Relaxed structures: Sn3SeTe2

One point defect at a time was put into Sn3SeTe2: Sn vacancy (next to 6 Te); Se interstitial; Te interstitial. The perfect cell has 24 atoms. Its lattice was held, and the atoms relaxed.

A neutral Sn vacancy (next to 6 Te) in Sn3SeTe2 (P-3m1), 24-atom cell, relaxed in PBEsol (VASP):
{"group": "P-3m1", "cell": {"a": 8.746, "c": 10.656}, "sites": [["Se", "1a", 0, 0, 0], ["Se", "3e", 0, 0.5, 0], ["Sn", "2d", "1/3", "2/3", 0.8306], ["Sn", "3f", 0, 0.5, 0.5], ["Sn", "6i", 0.167, 0.3339, 0.1521], ["Te", "2d", "1/3", "2/3", 0.3266], ["Te", "6i", 0.1635, 0.327, 0.6709]]}

A neutral Se interstitial in Sn3SeTe2 (P-3m1), 24-atom cell, relaxed in PBEsol (VASP):
25
Lattice="8.7461 0 0 -4.3731 7.5744 0 0 0 10.6561" pbc="T T T"
Se -2.184 3.789 0.009
Se 2.188 3.796 0.012
Se 0.008 7.571 0.012
Se 0.915 0.529 0.543
Sn 4.341 2.506 1.636
Sn 2.087 6.254 1.648
Sn -0.058 2.767 1.804
Sn -2.006 6.141 1.804
Te 2.204 1.273 3.512
Te 6.559 1.265 3.471
Te 4.375 5.048 3.471
Te 0.072 5.091 3.692
Sn -2.164 3.8 5.3
Sn 2.162 3.779 5.339
Sn -0.019 7.557 5.339
Sn 4.353 7.563 5.355
Te 4.356 2.515 6.881
Te -0.005 2.519 7.216
Te -2.194 6.31 7.216
Te 2.154 6.293 7.167
Sn 2.335 1.348 8.937
Sn 6.325 1.439 8.875
Sn 4.408 4.758 8.875
Sn -0.005 5.047 9.07
Se 3.522 7.083 10.034

A neutral Te interstitial in Sn3SeTe2 (P-3m1), 24-atom cell, relaxed in PBEsol (VASP):
25
Lattice="8.7461 0 0 -4.3731 7.5744 0 0 0 10.6561" pbc="T T T"
Se 2.09 3.692 0.033
Se -0.131 7.538 0.033
Se -1.669 4.086 0.163
Se 0.493 0.285 0.594
Sn 2.317 6.387 1.558
Sn 4.39 2.534 1.695
Sn 0.016 2.72 1.911
Sn -2.01 6.228 1.911
Te 2.267 1.309 3.418
Te 6.556 1.277 3.43
Te 4.384 5.039 3.43
Te 0.257 5.198 3.556
Sn 0.037 0.022 5.321
Sn -2.096 3.84 5.317
Sn 4.188 0.023 5.369
Sn 2.113 3.615 5.369
Te 2.118 6.273 6.684
Te 4.404 2.542 6.95
Te -0.05 2.545 7.169
Te -2.194 6.258 7.169
Sn 0.182 5.154 9.021
Sn 2.143 1.237 9.147
Te 3.449 7.041 9.116
Sn 5.992 1.721 9.426
Sn 4.487 4.328 9.426
